Relaxed structures: CsSnI3

A uniaxial stress strained CsSnI3 along [001]. Positive strain is tensile. Indices refer to the conventional cell of the ordered crystal (Pm-3m). The atoms and the rest of the lattice relaxed, so that the only stress is the imposed one.

CsSnI3 (Pm-3m), unstable to distortion according to a learned potential, relaxed in PW91 (VASP):
{"group": "Pm-3m", "cell": {"a": 6.297}, "sites": [["Cs", "1b", 0.5, 0.5, 0.5], ["I", "3d", 0, 0, 0.5], ["Sn", "1a", 0, 0, 0]]}

CsSnI3 (Pm-3m), unstable to distortion according to a learned potential, relaxed in r2SCAN+SOC (our DFT code):
{"group": "Pm-3m", "cell": {"a": 6.245}, "sites": [["Cs", "1b", 0.5, 0.5, 0.5], ["I", "3d", 0, 0, 0.5], ["Sn", "1a", 0, 0, 0]]}

CsSnI3 (Pm-3m), unstable to distortion according to a learned potential, relaxed in PBE (CP2K):
{"group": "Pm-3m", "cell": {"a": 6.329}, "sites": [["Cs", "1b", 0.5, 0.5, 0.5], ["I", "3d", 0, 0, 0.5], ["Sn", "1a", 0, 0, 0]]}

CsSnI3 (Pm-3m), -1.6% uniaxial strain along [001], relaxed in r2SCAN (our DFT code):
{"group": "P4/mmm", "cell": {"a": 6.254, "c": 6.143}, "sites": [["Cs", "1d", 0.5, 0.5, 0.5], ["I", "1b", 0, 0, 0.5], ["I", "2f", 0, 0.5, 0], ["Sn", "1a", 0, 0, 0]]}

CsSnI3 (Pm-3m), -1.6% uniaxial strain along [001], relaxed in PBEsol (GPAW):
{"group": "P4/mmm", "cell": {"a": 6.164, "c": 6.06}, "sites": [["Cs", "1d", 0.5, 0.5, 0.5], ["I", "1b", 0, 0, 0.5], ["I", "2f", 0, 0.5, 0], ["Sn", "1a", 0, 0, 0]]}

CsSnI3 (Pm-3m), -1.6% uniaxial strain along [001], relaxed in PW91 (VASP):
{"group": "P4/mmm", "cell": {"a": 6.309, "c": 6.196}, "sites": [["Cs", "1d", 0.5, 0.5, 0.5], ["I", "1b", 0, 0, 0.5], ["I", "2f", 0, 0.5, 0], ["Sn", "1a", 0, 0, 0]]}

CsSnI3 (Pm-3m), -1.6% uniaxial strain along [001], relaxed in r2SCAN+SOC (our DFT code):
{"group": "P4/mmm", "cell": {"a": 6.256, "c": 6.145}, "sites": [["Cs", "1d", 0.5, 0.5, 0.5], ["I", "1b", 0, 0, 0.5], ["I", "2f", 0, 0.5, 0], ["Sn", "1a", 0, 0, 0]]}

CsSnI3 (Pm-3m), -1.6% uniaxial strain along [001], relaxed in PBE (CP2K):
{"group": "P4/mmm", "cell": {"a": 6.342, "c": 6.227}, "sites": [["Cs", "1d", 0.5, 0.5, 0.5], ["I", "1b", 0, 0, 0.5], ["I", "2f", 0, 0.5, 0], ["Sn", "1a", 0, 0, 0]]}

CsSnI3 (Pm-3m), -0.8% uniaxial strain along [001], relaxed in r2SCAN (our DFT code):
{"group": "P4/mmm", "cell": {"a": 6.248, "c": 6.193}, "sites": [["Cs", "1d", 0.5, 0.5, 0.5], ["I", "1b", 0, 0, 0.5], ["I", "2f", 0, 0.5, 0], ["Sn", "1a", 0, 0, 0]]}

CsSnI3 (Pm-3m), -0.8% uniaxial strain along [001], relaxed in PBEsol (GPAW):
{"group": "P4/mmm", "cell": {"a": 6.163, "c": 6.109}, "sites": [["Cs", "1d", 0.5, 0.5, 0.5], ["I", "1b", 0, 0, 0.5], ["I", "2f", 0, 0.5, 0], ["Sn", "1a", 0, 0, 0]]}

CsSnI3 (Pm-3m), -0.8% uniaxial strain along [001], relaxed in PW91 (VASP):
{"group": "P4/mmm", "cell": {"a": 6.303, "c": 6.246}, "sites": [["Cs", "1d", 0.5, 0.5, 0.5], ["I", "1b", 0, 0, 0.5], ["I", "2f", 0, 0.5, 0], ["Sn", "1a", 0, 0, 0]]}

CsSnI3 (Pm-3m), -0.8% uniaxial strain along [001], relaxed in r2SCAN+SOC (our DFT code):
{"group": "P4/mmm", "cell": {"a": 6.251, "c": 6.195}, "sites": [["Cs", "1d", 0.5, 0.5, 0.5], ["I", "1b", 0, 0, 0.5], ["I", "2f", 0, 0.5, 0], ["Sn", "1a", 0, 0, 0]]}

CsSnI3 (Pm-3m), -0.8% uniaxial strain along [001], relaxed in PBE (CP2K):
{"group": "P4/mmm", "cell": {"a": 6.335, "c": 6.278}, "sites": [["Cs", "1d", 0.5, 0.5, 0.5], ["I", "1b", 0, 0, 0.5], ["I", "2f", 0, 0.5, 0], ["Sn", "1a", 0, 0, 0]]}

CsSnI3 (Pm-3m), +0.8% uniaxial strain along [001], relaxed in r2SCAN (our DFT code):
{"group": "P4/mmm", "cell": {"a": 6.237, "c": 6.293}, "sites": [["Cs", "1d", 0.5, 0.5, 0.5], ["I", "1b", 0, 0, 0.5], ["I", "2f", 0, 0.5, 0], ["Sn", "1a", 0, 0, 0]]}

CsSnI3 (Pm-3m), +0.8% uniaxial strain along [001], relaxed in PBEsol (GPAW):
{"group": "P4/mmm", "cell": {"a": 6.153, "c": 6.207}, "sites": [["Cs", "1d", 0.5, 0.5, 0.5], ["I", "1b", 0, 0, 0.5], ["I", "2f", 0, 0.5, 0], ["Sn", "1a", 0, 0, 0]]}

CsSnI3 (Pm-3m), +0.8% uniaxial strain along [001], relaxed in PW91 (VASP):
{"group": "P4/mmm", "cell": {"a": 6.291, "c": 6.347}, "sites": [["Cs", "1d", 0.5, 0.5, 0.5], ["I", "1b", 0, 0, 0.5], ["I", "2f", 0, 0.5, 0], ["Sn", "1a", 0, 0, 0]]}

CsSnI3 (Pm-3m), +0.8% uniaxial strain along [001], relaxed in r2SCAN+SOC (our DFT code):
{"group": "P4/mmm", "cell": {"a": 6.24, "c": 6.295}, "sites": [["Cs", "1d", 0.5, 0.5, 0.5], ["I", "1b", 0, 0, 0.5], ["I", "2f", 0, 0.5, 0], ["Sn", "1a", 0, 0, 0]]}

CsSnI3 (Pm-3m), +0.8% uniaxial strain along [001], relaxed in PBE (CP2K):
{"group": "P4/mmm", "cell": {"a": 6.323, "c": 6.379}, "sites": [["Cs", "1d", 0.5, 0.5, 0.5], ["I", "1b", 0, 0, 0.5], ["I", "2f", 0, 0.5, 0], ["Sn", "1a", 0, 0, 0]]}

CsSnI3 (Pm-3m), +1.6% uniaxial strain along [001], relaxed in r2SCAN (our DFT code):
{"group": "P4/mmm", "cell": {"a": 6.232, "c": 6.343}, "sites": [["Cs", "1d", 0.5, 0.5, 0.5], ["I", "1b", 0, 0, 0.5], ["I", "2f", 0, 0.5, 0], ["Sn", "1a", 0, 0, 0]]}

CsSnI3 (Pm-3m), +1.6% uniaxial strain along [001], relaxed in PBEsol (GPAW):
{"group": "P4/mmm", "cell": {"a": 6.149, "c": 6.257}, "sites": [["Cs", "1d", 0.5, 0.5, 0.5], ["I", "1b", 0, 0, 0.5], ["I", "2f", 0, 0.5, 0], ["Sn", "1a", 0, 0, 0]]}

CsSnI3 (Pm-3m), +1.6% uniaxial strain along [001], relaxed in PW91 (VASP):
{"group": "P4/mmm", "cell": {"a": 6.285, "c": 6.397}, "sites": [["Cs", "1d", 0.5, 0.5, 0.5], ["I", "1b", 0, 0, 0.5], ["I", "2f", 0, 0.5, 0], ["Sn", "1a", 0, 0, 0]]}

CsSnI3 (Pm-3m), +1.6% uniaxial strain along [001], relaxed in r2SCAN+SOC (our DFT code):
{"group": "P4/mmm", "cell": {"a": 6.234, "c": 6.345}, "sites": [["Cs", "1d", 0.5, 0.5, 0.5], ["I", "1b", 0, 0, 0.5], ["I", "2f", 0, 0.5, 0], ["Sn", "1a", 0, 0, 0]]}

CsSnI3 (Pm-3m), +1.6% uniaxial strain along [001], relaxed in PBE (CP2K):
{"group": "P4/mmm", "cell": {"a": 6.317, "c": 6.43}, "sites": [["Cs", "1d", 0.5, 0.5, 0.5], ["I", "1b", 0, 0, 0.5], ["I", "2f", 0, 0.5, 0], ["Sn", "1a", 0, 0, 0]]}

CsSnI3 (Pm-3m), +1.6% uniaxial strain along [001], other dimensions held, relaxed in r2SCAN (our DFT code):
{"group": "P4/mmm", "cell": {"a": 6.243, "c": 6.343}, "sites": [["Cs", "1d", 0.5, 0.5, 0.5], ["I", "1b", 0, 0, 0.5], ["I", "2f", 0, 0.5, 0], ["Sn", "1a", 0, 0, 0]]}

CsSnI3 (Pm-3m), +1.6% uniaxial strain along [001], other dimensions held, relaxed in PBEsol (GPAW):
{"group": "P4/mmm", "cell": {"a": 6.158, "c": 6.257}, "sites": [["Cs", "1d", 0.5, 0.5, 0.5], ["I", "1b", 0, 0, 0.5], ["I", "2f", 0, 0.5, 0], ["Sn", "1a", 0, 0, 0]]}

CsSnI3 (Pm-3m), +1.6% uniaxial strain along [001], other dimensions held, relaxed in PW91 (VASP):
{"group": "P4/mmm", "cell": {"a": 6.296, "c": 6.397}, "sites": [["Cs", "1d", 0.5, 0.5, 0.5], ["I", "1b", 0, 0, 0.5], ["I", "2f", 0, 0.5, 0], ["Sn", "1a", 0, 0, 0]]}

CsSnI3 (Pm-3m), +1.6% uniaxial strain along [001], other dimensions held, relaxed in r2SCAN+SOC (our DFT code):
{"group": "P4/mmm", "cell": {"a": 6.245, "c": 6.345}, "sites": [["Cs", "1d", 0.5, 0.5, 0.5], ["I", "1b", 0, 0, 0.5], ["I", "2f", 0, 0.5, 0], ["Sn", "1a", 0, 0, 0]]}

CsSnI3 (Pm-3m), +1.6% uniaxial strain along [001], other dimensions held, relaxed in PBE (CP2K):
{"group": "P4/mmm", "cell": {"a": 6.329, "c": 6.43}, "sites": [["Cs", "1d", 0.5, 0.5, 0.5], ["I", "1b", 0, 0, 0.5], ["I", "2f", 0, 0.5, 0], ["Sn", "1a", 0, 0, 0]]}
